Hexagonal ZnGa2PbO6 from first principles

This crystal was derived from ZnIn2SnO6 (P-6m2; itself made from ScGaO3 by substitution) by replacing Sn by Pb, then replacing In by Ga.

Method
The geometry is from PBE (420 eV cutoff) under symmetry constraints. Values from the machine-learned potential SevenNet-l3i5 and r2SCAN follow a separate relaxation.

Computing times, on virtual CPUs of a shared Intel Xeon (Granite Rapids) server
Method | k-points | One run
PBE | 11×11×3 | 58 s on 1 CPU
r2SCAN | 11×11×3 | 43 s on 1 CPU
HSEsol | 6×6×2 | 2.3 min on 2 CPUs
SevenNet-l3i5 | n/a | under 1 s on 1 CPU
One run is the wall time to compute the 10-atom cell from scratch, at fixed geometry with those k-points, plus any analysis of its bands, orbitals and charges, which differs between methods.

A machine-learned potential finds that this structure, once disturbed, distorts and gains at least 260 meV per atom. The density of states is a broadened average over interpolated bands, and can be 20% or more from the value at the Fermi level itself. The orbitals' densities at the program's own Fermi level add up to more than the PBE density of states. Two such values in three are over 10% too low, and some by half.

Structure
The crystal is hexagonal, P-6m2 (No. 187), with a = 3.476 Å, c = 11.943 Å. Its sites are O 2i (2/3, 1/3, 0.3233), 1b (0, 0, 1/2), 1a (0, 0, 0), 2h (1/3, 2/3, 0.1787); Zn 1f (2/3, 1/3, 1/2); Ga 2g (0, 0, 0.2764); Pb 1c (1/3, 2/3, 0).

Stability
At 0 K, SevenNet-l3i5 finds it unstable against strain.

Properties
Method | Formation energy (eV/atom) | Volume per atom (Å³) | Density of states at E_F (states/eV per atom)
PBE | −1.027 | 12.50 | 0.19
SevenNet-l3i5 | −1.075 | 12.36 | n/a
r2SCAN | −1.200 | 11.95 | 0.12

It has no band gap in PBE, and the states at the Fermi level are mainly O p.